Relaxed structures from a DFT study of Co on Sn's site in SnO (P4/nmm)

They can include metastable forms and reference structures, such as a clean host or a free molecule. Learned potentials proposed many of the starting structures, and made any amorphous part.

A periodic cell (CoO24Sn23, charge +1, atomic moments summing to 1.8 μB), relaxed in r2SCAN+rVV10:
48
Lattice="7.5891 -3.7946 4.7668 3.7946 7.5891 -4.7668 -3.7946 7.5891 4.7668" pbc="T T T"
Sn 2.88 2.848 -1.149
Sn 6.634 6.639 -1.11
Sn 2.834 6.651 -1.13
Sn 2.832 10.418 -1.128
O 2.836 0.961 0.03
O 0.945 2.801 -0.047
O 4.735 2.844 0.037
O 8.535 2.848 0.028
O 2.844 4.732 -0.005
O 6.647 4.734 0.031
O 10.438 4.743 0.014
O 0.942 6.639 0.029
O 4.727 6.637 0.031
O 8.536 6.636 0.034
O 2.84 8.531 0.039
O 6.642 8.537 0.043
O 0.948 10.434 0.036
O 4.728 10.421 0.026
Co 0.946 0.957 0.314
Sn 0.965 12.375 1.149
Sn 4.709 0.96 1.204
Sn 0.958 4.706 1.151
Sn 8.574 4.747 1.187
Sn 4.751 4.752 1.173
Sn 0.945 8.537 1.177
Sn 4.741 8.537 1.191
Sn 6.6 -0.943 3.612
Sn 2.833 2.826 3.623
Sn 6.652 2.841 3.629
Sn -0.913 6.649 3.623
Sn 6.655 6.644 3.634
Sn 2.831 6.661 3.648
Sn 6.607 10.428 3.619
Sn 2.838 10.428 3.67
O -2.839 6.699 4.735
O 6.66 0.938 4.77
O 4.749 2.844 4.761
O 2.84 4.745 4.755
O 6.652 4.741 4.772
O -0.945 4.754 4.752
O 0.941 6.666 4.811
O 4.748 6.655 4.772
O 2.843 8.543 4.819
O 6.662 8.552 4.778
Sn 4.747 0.963 5.935
Sn 0.958 4.735 5.923
Sn 4.742 4.742 5.914
Sn 4.746 8.537 5.942

A periodic cell (CoO24Sn23, charge +1, atomic moments summing to 3.7 μB), relaxed in r2SCAN+rVV10:
48
Lattice="7.5891 -3.7946 4.7668 3.7946 7.5891 -4.7668 -3.7946 7.5891 4.7668" pbc="T T T"
Sn 2.858 2.85 -1.119
Sn 2.843 6.653 -1.14
Sn 6.639 6.657 -1.138
Sn 2.848 10.415 -1.143
O 2.867 0.954 0.02
O 8.518 2.838 0.018
O 0.947 2.851 0.004
O 4.748 2.86 0.03
O 6.65 4.75 -0.006
O 10.414 4.74 -0.007
O 2.857 4.757 0.005
O 0.949 6.649 0.013
O 4.739 6.647 0.016
O 8.526 6.657 0.019
O 2.845 8.531 0.026
O 6.64 8.545 0.034
O 0.952 10.435 0.006
O 4.735 10.416 0.02
Co 0.938 0.934 0.519
Sn 4.728 0.959 1.188
Sn 0.957 4.729 1.163
Sn 8.553 4.749 1.161
Sn 4.759 4.758 1.159
Sn 0.952 8.544 1.161
Sn 4.744 8.536 1.18
Sn 0.965 12.35 1.155
Sn 6.625 -0.929 3.628
Sn 2.833 2.827 3.615
Sn 6.644 2.848 3.626
Sn -0.917 6.645 3.634
Sn 2.829 6.649 3.636
Sn 6.636 6.641 3.635
Sn 2.835 10.428 3.637
Sn 6.616 10.421 3.631
O 6.652 0.964 4.78
O 4.738 2.85 4.758
O -0.93 4.73 4.754
O 2.842 4.73 4.752
O 6.647 4.746 4.781
O -2.84 6.637 4.757
O 0.955 6.643 4.809
O 4.728 6.643 4.78
O 2.84 8.538 4.791
O 6.642 8.53 4.79
Sn 4.746 0.963 5.934
Sn 0.957 4.725 5.929
Sn 4.737 4.737 5.919
Sn 4.736 8.539 5.935

A periodic cell (CoO24Sn23, charge +3, atomic moments summing to 3.7 μB), relaxed in r2SCAN+rVV10:
48
Lattice="7.5891 -3.7946 4.7668 3.7946 7.5891 -4.7668 -3.7946 7.5891 4.7668" pbc="T T T"
Sn 2.874 2.871 -1.124
Sn 2.845 6.637 -1.137
Sn 6.645 6.63 -1.123
Sn 2.842 10.434 -1.128
O 8.51 2.83 0.02
O 0.948 2.885 -0.017
O 4.744 2.87 0.047
O 6.658 4.74 0.013
O 2.875 4.757 0.023
O 0.942 6.639 0.007
O 4.74 6.646 0.005
O 8.524 6.659 0.022
O 2.843 8.527 0.003
O 6.649 8.527 0.016
O 0.952 10.447 0.019
O 4.73 10.43 0.032
O 0.949 14.203 -0.01
Co 0.929 0.953 0.488
Sn 0.961 4.735 1.142
Sn 0.968 12.36 1.144
Sn 4.717 0.953 1.173
Sn 8.569 4.745 1.151
Sn 4.767 4.771 1.165
Sn 0.962 8.539 1.151
Sn 4.748 8.533 1.165
Sn 6.612 -0.913 3.638
Sn 2.835 2.842 3.628
Sn 6.632 2.846 3.636
Sn -0.925 6.624 3.639
Sn 6.617 10.387 3.623
Sn 2.823 6.635 3.653
Sn 6.638 6.635 3.65
Sn 2.827 10.43 3.652
O 6.627 -2.844 4.719
O -0.93 8.543 4.746
O 6.641 0.955 4.797
O 4.739 2.857 4.784
O -0.924 4.733 4.777
O 2.847 4.745 4.778
O 6.665 4.747 4.78
O 0.937 6.643 4.801
O 4.726 6.654 4.77
O 2.835 8.523 4.786
O 6.643 8.508 4.806
Sn 4.736 0.964 5.925
Sn 0.957 4.737 5.934
Sn 4.75 4.752 5.927
Sn 4.729 8.536 5.925

A periodic cell (CoO24Sn23, charge +3, atomic moments summing to 1.9 μB), relaxed in r2SCAN+rVV10:
48
Lattice="7.5891 -3.7946 4.7668 3.7946 7.5891 -4.7668 -3.7946 7.5891 4.7668" pbc="T T T"
Sn 2.887 2.88 -1.138
Sn 2.819 6.639 -1.126
Sn 6.638 6.624 -1.135
Sn 2.838 10.416 -1.143
O 2.779 0.96 0.022
O 0.938 2.777 -0.004
O 4.723 2.845 0.046
O 8.533 2.86 0.007
O 2.829 4.738 0.02
O 6.641 4.724 0.027
O 4.724 6.63 0.001
O 8.533 6.608 0.026
O 0.933 6.653 0.043
O 2.841 8.523 0.018
O 6.65 8.52 0.013
O 0.954 10.438 0.032
O 4.729 10.419 0.022
Co 0.943 0.942 0.309
Sn 4.728 0.959 1.208
Sn 0.945 4.731 1.178
Sn 8.552 4.736 1.181
Sn 4.747 4.765 1.173
Sn 0.961 8.548 1.169
Sn 4.745 8.524 1.154
Sn 0.976 12.354 1.162
Sn 6.591 -0.92 3.624
Sn 2.84 2.84 3.619
Sn 6.643 2.857 3.649
Sn -0.893 6.624 3.622
Sn 6.598 10.392 3.591
Sn 6.646 6.643 3.654
Sn 2.84 6.669 3.657
Sn 2.827 10.428 3.651
O 6.705 -2.861 4.76
O 6.665 0.944 4.774
O 4.745 2.85 4.782
O -0.943 4.746 4.755
O 2.846 4.763 4.763
O 6.662 4.757 4.79
O -2.842 6.703 4.751
O 0.94 6.679 4.809
O 4.742 6.67 4.782
O 6.676 8.543 4.786
O 2.853 8.555 4.817
Sn 4.742 0.947 5.928
Sn 0.959 4.732 5.931
Sn 4.744 4.752 5.923
Sn 4.754 8.553 5.934

A periodic cell (CoO24Sn23, charge -1), relaxed in r2SCAN+rVV10:
48
Lattice="7.5891 -3.7946 4.7668 3.7946 7.5891 -4.7668 -3.7946 7.5891 4.7668" pbc="T T T"
Sn 2.826 2.84 -1.133
Sn 2.834 6.647 -1.133
Sn 6.64 6.629 -1.149
Sn 2.835 10.428 -1.135
O 2.844 0.957 0.001
O 0.952 2.842 0.016
O 4.737 2.855 0.022
O 8.543 2.851 0.027
O 2.841 4.748 0.024
O 6.653 4.746 0.04
O 4.739 6.638 0.016
O 8.544 6.635 0.016
O 2.837 8.539 0.035
O 6.638 8.523 0.01
O 4.742 10.42 0.013
O 0.954 10.45 0.047
O 2.854 12.333 0.019
O 0.952 6.636 0.052
Co 0.956 0.953 0.282
Sn 4.675 0.956 1.189
Sn 0.954 4.681 1.193
Sn 4.748 4.747 1.168
Sn 8.612 4.75 1.187
Sn 0.941 8.543 1.186
Sn 4.749 8.537 1.169
Sn 0.961 12.401 1.19
Sn 6.659 -0.964 3.633
Sn 2.819 2.809 3.574
Sn 6.662 2.835 3.642
Sn -0.966 6.656 3.635
Sn 2.827 6.666 3.628
Sn 6.653 10.441 3.642
Sn 6.658 6.654 3.656
Sn 2.844 10.443 3.657
O 4.734 2.835 4.74
O 2.83 4.736 4.717
O 6.657 -2.852 4.77
O 6.652 0.945 4.791
O 6.647 4.747 4.785
O -2.842 6.652 4.781
O 0.948 6.658 4.79
O 4.738 6.653 4.77
O 6.647 8.543 4.803
O 2.833 8.554 4.802
Sn 4.745 0.954 5.924
Sn 0.964 4.743 5.916
Sn 4.715 4.733 5.904
Sn 4.737 8.542 5.942

A periodic cell (CoO24Sn23, charge -1, atomic moments summing to 2.1 μB), relaxed in r2SCAN+rVV10:
48
Lattice="7.5891 -3.7946 4.7668 3.7946 7.5891 -4.7668 -3.7946 7.5891 4.7668" pbc="T T T"
Sn 2.843 6.647 -1.154
Sn 6.634 6.677 -1.161
Sn 2.857 2.821 -1.136
Sn 2.833 10.434 -1.149
O 0.971 2.85 -0.013
O 8.489 2.82 0.047
O 4.78 2.881 0.035
O 2.875 4.744 0.014
O 10.33 4.74 0.007
O 6.645 4.777 -0.019
O 0.959 6.63 0.022
O 4.736 6.66 0.008
O 2.828 8.541 0.007
O 6.623 8.563 0.029
O 4.729 10.424 -0.001
O 0.937 10.457 0.02
Co 0.958 0.951 0.648
Sn 4.732 0.947 1.177
Sn 0.969 4.695 1.161
Sn 4.767 4.763 1.167
Sn 8.54 4.764 1.165
Sn 0.945 8.541 1.172
Sn 4.734 8.55 1.177
Sn 0.956 12.388 1.166
Sn 6.648 -0.979 3.64
Sn 2.823 2.816 3.579
Sn 6.664 2.827 3.616
Sn 2.828 6.626 3.611
Sn -0.943 6.664 3.636
Sn 6.639 6.661 3.635
Sn 2.842 10.435 3.627
Sn 6.623 10.458 3.655
O 4.755 2.841 4.738
O 4.722 -0.896 4.78
O 6.659 0.941 4.786
O -0.938 4.745 4.782
O 2.855 4.705 4.75
O 6.648 4.746 4.77
O -2.846 6.637 4.751
O 0.98 6.603 4.798
O 4.728 6.626 4.78
O -0.827 8.54 4.75
O 2.832 8.517 4.762
O 6.613 8.548 4.815
Sn 4.75 0.971 5.927
Sn 0.958 4.726 5.926
Sn 4.737 4.721 5.922
Sn 4.712 8.526 5.959

A periodic cell (CoO24Sn23, atomic moments summing to 1 μB), relaxed in r2SCAN+rVV10:
48
Lattice="7.5891 -3.7946 4.7668 3.7946 7.5891 -4.7668 -3.7946 7.5891 4.7668" pbc="T T T"
Sn 2.884 2.851 -1.159
Sn 6.619 6.644 -1.126
Sn 2.837 6.659 -1.131
Sn 2.838 10.418 -1.132
O 0.956 2.782 -0.048
O 4.741 2.847 0.025
O 8.534 2.858 0.025
O 2.838 4.736 -0.008
O 6.632 4.753 0.03
O 0.953 6.63 0.04
O 4.724 6.642 0.039
O 8.526 6.64 0.014
O 2.835 8.539 0.044
O 6.629 8.535 0.042
O 0.954 10.45 0.039
O 4.734 10.426 0.027
Co 0.954 0.95 0.275
Sn 4.702 0.953 1.186
Sn 0.956 4.693 1.157
Sn 4.739 4.748 1.178
Sn 8.576 4.753 1.188
Sn 0.943 8.541 1.19
Sn 4.736 8.541 1.197
Sn 0.96 12.388 1.156
Sn 6.604 -0.947 3.612
Sn 2.823 2.816 3.602
Sn 6.66 2.841 3.624
Sn -0.905 6.641 3.605
Sn 6.658 6.646 3.636
Sn 2.844 6.661 3.624
Sn 6.603 10.434 3.615
Sn 2.842 10.44 3.652
O 4.741 2.833 4.742
O 2.839 4.733 4.739
O -2.838 6.705 4.719
O 6.651 -2.847 4.772
O 6.659 0.931 4.77
O 6.653 4.743 4.772
O -0.947 4.753 4.758
O 0.956 6.655 4.789
O 4.75 6.651 4.769
O -0.953 8.541 4.759
O 2.846 8.545 4.799
O 6.655 8.56 4.774
Sn 4.745 0.959 5.928
Sn 0.958 4.739 5.922
Sn 4.739 4.734 5.898
Sn 4.744 8.541 5.937

A periodic cell (CoO24Sn23, atomic moments summing to 2.9 μB), relaxed in r2SCAN+rVV10:
48
Lattice="7.5891 -3.7946 4.7668 3.7946 7.5891 -4.7668 -3.7946 7.5891 4.7668" pbc="T T T"
Sn 2.858 2.846 -1.143
Sn 2.86 6.67 -1.142
Sn 6.622 6.666 -1.135
Sn 2.849 10.411 -1.136
O 2.855 0.951 0.007
O 0.959 2.842 -0.004
O 8.525 2.85 0.024
O 4.748 2.852 0.02
O 10.432 4.746 0.015
O 2.857 4.761 -0.015
O 6.64 4.763 -0.003
O 0.962 6.643 0.001
O 4.739 6.654 0.04
O 2.845 8.539 0.047
O 6.63 8.544 0.049
O 0.949 10.436 0.009
O 4.737 10.419 0.03
O 2.851 12.316 -0.005
Co 0.957 0.954 0.598
Sn 4.725 0.953 1.181
Sn 0.962 4.729 1.154
Sn 4.748 4.748 1.164
Sn 8.551 4.754 1.174
Sn 0.94 8.538 1.179
Sn 4.742 8.542 1.213
Sn 0.955 12.355 1.164
Sn 6.636 -0.944 3.63
Sn 2.821 2.813 3.61
Sn 6.652 2.845 3.608
Sn -0.938 6.639 3.629
Sn 2.839 6.647 3.618
Sn 6.637 6.641 3.625
Sn 2.842 10.432 3.63
Sn 6.629 10.432 3.641
O 4.734 2.837 4.738
O 2.84 4.719 4.737
O 4.728 -0.932 4.768
O 6.655 0.956 4.773
O 6.639 4.739 4.772
O -2.841 6.65 4.769
O 0.958 6.64 4.786
O 4.737 6.638 4.781
O 2.839 8.537 4.79
O 6.641 8.536 4.785
Sn 4.751 0.959 5.922
Sn 0.955 4.738 5.915
Sn 4.734 4.728 5.908
Sn 4.738 8.54 5.934

A periodic cell (CoO24Sn23, charge +2, atomic moments summing to 2.7 μB), relaxed in r2SCAN+rVV10:
48
Lattice="7.5891 -3.7946 4.7668 3.7946 7.5891 -4.7668 -3.7946 7.5891 4.7668" pbc="T T T"
Sn 2.872 2.889 -1.146
Sn 6.622 6.62 -1.129
Sn 2.835 6.652 -1.127
Sn 2.842 10.421 -1.128
O 0.945 2.786 0.015
O 4.718 2.841 0.029
O 8.545 2.868 0.011
O 2.83 4.745 0.017
O 6.633 4.733 0.046
O 0.944 6.643 0.038
O 4.726 6.636 0.031
O 8.535 6.619 0.01
O 2.845 8.534 0.03
O 6.642 8.52 0.016
O 0.958 10.444 0.041
O 4.737 10.43 0.032
O 2.851 12.331 0.009
Co 0.953 0.946 0.304
Sn 4.72 0.958 1.194
Sn 0.947 4.727 1.167
Sn 8.56 4.746 1.186
Sn 4.737 4.754 1.187
Sn 0.954 8.543 1.175
Sn 4.747 8.534 1.181
Sn 0.966 12.359 1.166
Sn 6.607 -0.916 3.619
Sn 2.831 2.834 3.612
Sn 6.646 2.852 3.642
Sn -0.908 6.601 3.617
Sn 6.653 6.638 3.645
Sn 2.84 6.659 3.645
Sn 6.615 10.391 3.606
Sn 2.834 10.439 3.657
O 6.716 -2.854 4.745
O -1.014 8.54 4.736
O 6.658 0.942 4.782
O 4.736 2.844 4.767
O 6.655 4.749 4.786
O 2.838 4.751 4.761
O -2.834 6.696 4.773
O 0.935 6.671 4.794
O 4.744 6.663 4.774
O 6.671 8.542 4.786
O 2.85 8.55 4.807
Sn 4.736 0.952 5.926
Sn 0.961 4.74 5.936
Sn 4.742 4.747 5.915
Sn 4.751 8.548 5.935

A periodic cell (CoO24Sn23, charge +2, atomic moments summing to 4.5 μB), relaxed in r2SCAN+rVV10:
48
Lattice="7.5891 -3.7946 4.7668 3.7946 7.5891 -4.7668 -3.7946 7.5891 4.7668" pbc="T T T"
Sn 2.871 2.858 -1.139
Sn 2.848 6.643 -1.133
Sn 6.637 6.637 -1.113
Sn 2.845 10.433 -1.112
O 8.521 2.84 0.034
O 0.951 2.876 -0.026
O 4.741 2.863 0.039
O 2.87 4.754 0.011
O 6.65 4.753 0.016
O 0.948 6.635 0.002
O 4.74 6.646 0.014
O 2.842 8.529 0.015
O 6.647 8.526 0.027
O 4.736 10.437 0.041
O 0.95 10.451 0.016
O 0.948 14.205 -0.024
Co 0.932 0.953 0.526
Sn 0.963 4.729 1.138
Sn 0.959 12.366 1.147
Sn 4.718 0.949 1.168
Sn 4.757 4.763 1.164
Sn 8.564 4.754 1.158
Sn 0.953 8.537 1.161
Sn 4.747 8.535 1.168
Sn 6.625 -0.926 3.633
Sn 2.829 2.833 3.635
Sn 6.642 2.84 3.62
Sn -0.929 6.628 3.627
Sn 2.831 6.641 3.643
Sn 6.639 6.638 3.649
Sn 6.617 10.404 3.634
Sn 2.836 10.434 3.655
O 6.628 -2.84 4.747
O 4.737 -0.927 4.773
O 6.645 0.947 4.788
O 4.74 2.849 4.767
O -0.926 4.737 4.785
O 2.842 4.739 4.763
O 6.651 4.742 4.773
O 0.942 6.643 4.785
O 4.73 6.651 4.772
O -0.933 8.534 4.751
O 2.839 8.526 4.787
O 6.637 8.517 4.801
Sn 4.741 0.964 5.92
Sn 0.963 4.747 5.926
Sn 4.74 4.745 5.918
Sn 4.729 8.534 5.936

A periodic cell (CoO24Sn23, charge +2, atomic moments summing to 1 μB), relaxed in r2SCAN+rVV10:
48
Lattice="7.5891 -3.7946 4.7668 3.7946 7.5891 -4.7668 -3.7946 7.5891 4.7668" pbc="T T T"
Sn 2.875 2.847 -1.136
Sn 2.826 6.642 -1.132
Sn 6.65 6.63 -1.116
Sn 2.828 10.421 -1.132
O 2.836 0.965 0.045
O 0.933 2.806 -0.046
O 4.732 2.849 0.044
O 8.53 2.84 0.023
O 2.845 4.732 0.001
O 6.66 4.725 0.028
O 10.43 4.737 0.005
O 0.934 6.642 0.029
O 4.731 6.636 0.008
O 8.538 6.631 0.049
O 2.842 8.526 0.023
O 6.654 8.537 0.025
O 0.949 10.433 0.034
O 4.723 10.418 0.012
Co 0.939 0.955 0.323
Sn 0.97 12.375 1.147
Sn 4.708 0.965 1.211
Sn 0.954 4.707 1.153
Sn 8.579 4.738 1.181
Sn 4.759 4.759 1.164
Sn 0.954 8.539 1.157
Sn 4.747 8.535 1.166
Sn 6.595 -0.94 3.614
Sn 2.843 2.836 3.623
Sn 6.645 2.843 3.646
Sn 6.653 6.643 3.642
Sn -0.912 6.653 3.633
Sn 6.608 10.421 3.612
Sn 2.821 6.662 3.665
Sn 2.833 10.423 3.678
O -0.94 4.754 4.749
O -2.84 6.693 4.73
O 6.657 0.942 4.773
O 4.751 2.854 4.776
O 6.661 4.745 4.775
O 2.84 4.751 4.765
O 0.932 6.669 4.829
O 4.742 6.66 4.77
O 2.839 8.543 4.822
O 6.67 8.547 4.779
Sn 4.745 0.963 5.936
Sn 0.957 4.728 5.925
Sn 4.746 4.75 5.916
Sn 4.75 8.539 5.933

A periodic cell (CoO50Sn49, atomic moments summing to 2.9 μB), relaxed in r2SCAN+rVV10:
100
Lattice="0 -11.3837 4.7668 -7.5891 3.7946 9.5336 -11.3837 3.7946 -4.7668" pbc="T T T"
Sn -12.321 -0.95 -1.153
Sn -8.541 -0.951 -1.153
Sn -12.31 2.866 -1.146
Sn -8.557 2.872 -1.145
O -10.431 -4.75 -0.01
O -12.33 -2.846 0.005
O -8.536 -2.845 0.004
O -4.747 -2.842 0.017
O -10.431 -0.955 0.005
O -6.644 -0.945 0.004
O -2.847 -0.949 0.008
O -12.323 0.964 -0.014
O -8.543 0.967 -0.019
O -4.738 0.956 0.013
O -14.219 2.85 -0.025
O -10.432 2.857 0.031
Co -10.431 -6.642 0.6
Sn -14.223 0.956 1.141
Sn -6.645 0.961 1.144
Sn -6.664 -6.64 1.165
Sn -10.433 -2.873 1.155
Sn -6.645 -2.842 1.16
Sn -2.845 -2.845 1.161
Sn -10.432 0.942 1.153
Sn -2.819 0.951 1.161
Sn -14.24 4.739 1.154
Sn -4.736 -8.537 3.614
Sn -0.949 -8.538 3.624
Sn -12.313 -4.77 3.619
Sn -8.557 -4.765 3.618
Sn -4.74 -4.744 3.606
Sn -8.541 -0.951 3.603
Sn -12.332 -0.95 3.608
Sn -4.747 -0.948 3.605
Sn -16.132 2.848 3.626
Sn -12.33 2.847 3.621
Sn -8.539 2.848 3.619
O -6.651 -8.527 4.747
O -14.218 -4.757 4.744
O -6.651 -4.75 4.745
O -12.327 -2.865 4.747
O -8.547 -2.863 4.748
O -0.945 -10.434 4.767
O -2.844 -8.534 4.772
O -12.329 -6.643 4.806
O -8.542 -6.638 4.809
O -4.737 -6.635 4.768
O -10.436 -4.755 4.795
O -2.838 -4.74 4.762
O -4.745 -2.846 4.766
O -14.223 -0.955 4.766
O -10.435 -0.953 4.758
O -6.647 -0.955 4.759
O -16.124 0.947 4.774
O -12.332 0.947 4.768
O -8.541 0.946 4.764
O -4.749 0.943 4.766
O -14.227 2.846 4.77
O -10.434 2.845 4.77
O -6.639 2.842 4.762
O -16.123 4.743 4.78
O -12.332 4.743 4.779
O -18.02 6.644 4.758
Sn -6.63 -6.637 5.922
Sn -2.842 -6.635 5.918
Sn -14.222 -2.859 5.913
Sn -6.65 -2.853 5.909
Sn -10.437 -2.844 5.919
Sn -14.226 0.944 5.924
Sn -10.434 0.944 5.92
Sn -6.646 0.944 5.92
Sn -14.226 4.74 5.927
Sn -18.024 4.77 5.928
Sn -10.436 -6.64 5.969
Sn -4.745 -8.544 8.374
Sn -16.121 -4.747 8.391
Sn -12.332 -4.74 8.393
Sn -8.538 -4.743 8.392
Sn -4.74 -4.744 8.385
Sn -16.121 -0.949 8.387
Sn -12.335 -0.948 8.393
Sn -8.533 -0.947 8.394
Sn -8.539 2.846 8.391
Sn -12.329 2.851 8.394
O -8.538 -6.641 9.545
O -4.739 -6.648 9.533
O -14.225 -4.746 9.542
O -10.436 -4.741 9.541
O -6.636 -4.746 9.534
O -16.123 -2.849 9.531
O -12.34 -2.844 9.547
O -8.538 -2.846 9.544
O -14.227 -0.946 9.543
O -10.436 -0.945 9.54
O -6.639 -0.944 9.549
O -8.539 0.95 9.546
Sn -10.433 -6.642 10.698
Sn -6.635 -6.645 10.691
Sn -10.439 -2.844 10.695
Sn -6.638 -2.847 10.695

A periodic cell (CoO50Sn49, atomic moments summing to 2.9 μB), relaxed in r2SCAN+rVV10:
100
Lattice="0 -11.3837 4.7668 -7.5891 3.7946 9.5336 -11.3837 3.7946 -4.7668" pbc="T T T"
Sn -12.323 -0.952 -1.151
Sn -8.537 -0.951 -1.149
Sn -12.307 2.868 -1.148
Sn -8.556 2.87 -1.143
O -10.43 -4.728 -0.023
O -12.333 -2.843 0.01
O -8.526 -2.845 0.006
O -4.749 -2.845 0.013
O -10.43 -0.955 0.004
O -2.851 -0.956 0.012
O -6.643 -0.943 0.013
O -12.32 0.966 -0.021
O -8.543 0.966 -0.017
O -4.742 0.955 0.009
O -14.219 2.852 -0.03
O -10.433 2.859 0.037
Co -10.446 -6.628 0.522
Sn -10.433 0.944 1.149
Sn -14.221 0.959 1.138
Sn -6.644 0.963 1.146
Sn -6.662 -6.642 1.174
Sn -10.428 -2.87 1.152
Sn -6.64 -2.84 1.167
Sn -2.852 -2.849 1.165
Sn -2.823 0.948 1.157
Sn -14.237 4.739 1.151
Sn -4.735 -8.537 3.616
Sn -0.962 -8.524 3.616
Sn -12.317 -4.764 3.618
Sn -8.559 -4.77 3.614
Sn -4.738 -4.742 3.604
Sn -12.331 -0.95 3.609
Sn -4.75 -0.951 3.602
Sn -8.541 -0.949 3.602
Sn -16.13 2.847 3.629
Sn -12.332 2.849 3.621
Sn -8.538 2.849 3.617
O -0.964 -10.436 4.749
O -6.652 -4.75 4.742
O -8.548 -2.866 4.739
O -6.649 -8.524 4.751
O -2.847 -8.533 4.78
O -12.328 -6.643 4.802
O -8.544 -6.637 4.809
O -4.736 -6.632 4.764
O -14.222 -4.755 4.751
O -10.436 -4.754 4.797
O -2.838 -4.735 4.767
O -12.326 -2.861 4.752
O -4.745 -2.845 4.765
O -14.222 -0.955 4.77
O -10.434 -0.95 4.761
O -6.651 -0.956 4.763
O -16.121 0.945 4.774
O -12.33 0.948 4.765
O -8.538 0.948 4.762
O -4.75 0.941 4.759
O -14.226 2.845 4.776
O -10.434 2.846 4.771
O -6.639 2.845 4.767
O -16.119 4.738 4.783
O -12.332 4.741 4.78
O -18.022 6.628 4.77
Sn -6.633 -6.635 5.92
Sn -2.845 -6.632 5.923
Sn -14.222 -2.857 5.915
Sn -6.651 -2.854 5.907
Sn -10.434 -2.845 5.918
Sn -14.223 0.944 5.924
Sn -10.434 0.947 5.918
Sn -6.644 0.944 5.92
Sn -14.224 4.737 5.933
Sn -18.021 4.767 5.934
Sn -10.438 -6.638 5.968
Sn -4.745 -8.543 8.372
Sn -16.115 -4.753 8.4
Sn -12.335 -4.741 8.396
Sn -8.539 -4.743 8.39
Sn -4.738 -4.742 8.383
Sn -12.337 -0.954 8.394
Sn -16.103 -0.943 8.386
Sn -8.533 -0.947 8.399
Sn -12.332 2.849 8.393
Sn -8.546 2.825 8.392
O -8.535 -6.641 9.543
O -4.737 -6.648 9.53
O -10.436 -4.744 9.545
O -6.636 -4.747 9.534
O -16.111 -2.847 9.539
O -12.339 -2.847 9.549
O -8.538 -2.848 9.542
O -10.439 -0.947 9.545
O -14.223 -4.749 9.554
O -14.224 -0.946 9.556
O -6.638 -0.946 9.552
O -8.542 0.944 9.556
Sn -10.432 -6.643 10.697
Sn -6.634 -6.643 10.688
Sn -10.439 -2.847 10.696
Sn -6.638 -2.848 10.693

A periodic cell (CoO24Sn23, net moment 3 μB), relaxed in HSE06:
48
Lattice="7.5891 -3.7946 4.7668 3.7946 7.5891 -4.7668 -3.7946 7.5891 4.7668" pbc="T T T"
Sn 2.857 2.846 -1.133
Sn 2.858 6.667 -1.115
Sn 6.624 6.661 -1.11
Sn 2.848 10.415 -1.112
O 8.525 2.85 0.028
O 0.962 2.856 -0.013
O 4.748 2.855 0.014
O 10.423 4.747 0.005
O 2.864 4.761 -0.017
O 6.636 4.765 -0.001
O 0.962 6.645 -0.002
O 4.74 6.656 0.048
O 0.949 10.435 0.007
O 4.738 10.424 0.039
O 2.847 8.541 0.051
O 6.633 8.541 0.056
Co 0.956 0.952 0.596
Sn 0.963 4.728 1.131
Sn 4.748 4.747 1.15
Sn 8.553 4.757 1.15
Sn 0.954 12.355 1.142
Sn 4.727 0.952 1.15
Sn 0.938 8.538 1.16
Sn 4.743 8.546 1.201
Sn 6.639 -0.944 3.639
Sn 2.821 2.814 3.638
Sn 6.649 2.843 3.622
Sn -0.94 6.638 3.637
Sn 2.839 6.646 3.636
Sn 6.635 6.64 3.645
Sn 2.845 10.436 3.645
Sn 6.626 10.432 3.655
O 4.73 2.835 4.741
O 2.838 4.716 4.741
O 4.729 -0.926 4.766
O 6.654 0.955 4.77
O -0.937 4.726 4.761
O 6.634 4.736 4.771
O -2.844 6.633 4.757
O 0.956 6.636 4.781
O 4.733 6.635 4.785
O -0.93 8.538 4.759
O 2.845 8.539 4.783
O 6.633 8.535 4.785
Sn 4.755 0.961 5.913
Sn 0.956 4.742 5.911
Sn 4.733 4.729 5.896
Sn 4.734 8.537 5.924

A periodic cell (CoO24Sn23, charge -1, net moment 2 μB), relaxed in HSE06:
48
Lattice="7.5891 -3.7946 4.7668 3.7946 7.5891 -4.7668 -3.7946 7.5891 4.7668" pbc="T T T"
Sn 6.637 6.676 -1.154
Sn 2.861 2.828 -1.111
Sn 2.846 6.649 -1.135
Sn 2.835 10.435 -1.139
O 8.488 2.823 0.05
O 0.969 2.862 -0.02
O 4.781 2.882 0.039
O 10.32 4.74 0.006
O 2.874 4.754 0.017
O 6.651 4.779 -0.018
O 0.959 6.631 0.022
O 4.741 6.663 0.003
O 2.829 8.544 0.006
O 6.628 8.563 0.021
O 4.729 10.428 -0.007
O 0.943 10.457 0.022
O 2.859 12.325 0.017
Co 0.945 0.951 0.623
Sn 0.966 4.698 1.145
Sn 4.769 4.765 1.145
Sn 4.739 8.552 1.149
Sn 4.727 0.945 1.157
Sn 8.531 4.765 1.156
Sn 0.946 8.542 1.151
Sn 0.959 12.383 1.154
Sn 2.826 2.817 3.593
Sn 6.66 2.828 3.633
Sn 2.831 6.623 3.64
Sn 2.842 10.438 3.649
Sn 6.643 -0.975 3.659
Sn -0.942 6.655 3.653
Sn 6.641 6.661 3.657
Sn 6.624 10.453 3.679
O 4.756 2.837 4.744
O -2.843 6.623 4.747
O -0.824 8.537 4.734
O 4.719 -0.896 4.786
O 6.654 0.945 4.787
O 2.854 4.703 4.758
O 6.649 4.745 4.769
O 0.976 6.596 4.801
O 4.731 6.626 4.784
O 2.826 8.516 4.764
O 6.616 8.544 4.819
Sn 4.748 0.967 5.914
Sn 0.956 4.724 5.916
Sn 4.739 4.72 5.898
Sn 4.712 8.53 5.933
